Relaxed structures: LaAuAs

Films of LaAuAs with (11-20) faces were cut to different thicknesses. Each has the bulk's composition, and bare surfaces. Indices refer to the conventional cell of the ordered crystal (P3m1). The in-plane lattice was held at the bulk's, and all atoms relaxed.

The (11-20) surface of LaAuAs (P3m1), 4.4 Å film, relaxed in PBEsol:
6
Lattice="4.1564 0 0 0 7.5944 0 0 0 15.1913" pbc="T T F"
Au 2.091 6.315 6.296
As 2.091 1.359 6.54
La 0.013 3.717 6.924
La 0.013 7.514 8.267
As 2.091 5.157 8.651
Au 2.091 2.518 8.895

The (11-20) surface of LaAuAs (P3m1), 6.6 Å film, relaxed in PBEsol:
9
Lattice="4.1564 0 0 0 7.5944 0 0 0 17.3826" pbc="T T F"
As 2.09 1.349 6.414
Au 2.091 6.367 6.482
La 0.013 3.677 6.62
La 0.013 0.054 8.691
Au 2.091 2.477 8.691
As 2.091 5.059 8.691
La 0.013 3.677 10.763
Au 2.091 6.367 10.9
As 2.09 1.349 10.969

The (11-20) surface of LaAuAs (P3m1), 8.8 Å film, relaxed in PBEsol:
12
Lattice="4.1564 0 0 0 7.5944 0 0 0 19.5739" pbc="T T F"
Au 2.091 6.308 6.21
As 2.091 1.442 6.489
La 0.013 3.771 6.651
La 0.013 7.541 8.362
As 2.09 5.008 8.674
Au 2.091 2.51 8.804
Au 2.091 6.307 10.77
As 2.09 1.211 10.9
La 0.013 3.744 11.212
La 0.013 7.569 12.922
As 2.091 5.24 13.085
Au 2.091 2.511 13.363

The (11-20) surface of LaAuAs (P3m1), 11.0 Å film, relaxed in PBEsol:
15
Lattice="4.1564 0 0 0 7.5944 0 0 0 21.7652" pbc="T T F"
Au 2.096 6.23 6.125
As 2.138 1.454 6.478
La 0.009 3.789 6.63
La 0.066 7.528 8.282
As 2.129 5.048 8.734
Au 2.18 2.466 8.804
As 1.506 1.213 10.883
La 0.064 3.873 10.883
Au 2.166 6.437 10.883
Au 2.18 2.466 12.961
As 2.129 5.048 13.031
La 0.066 7.528 13.483
La 0.009 3.789 15.136
As 2.138 1.454 15.287
Au 2.096 6.23 15.64
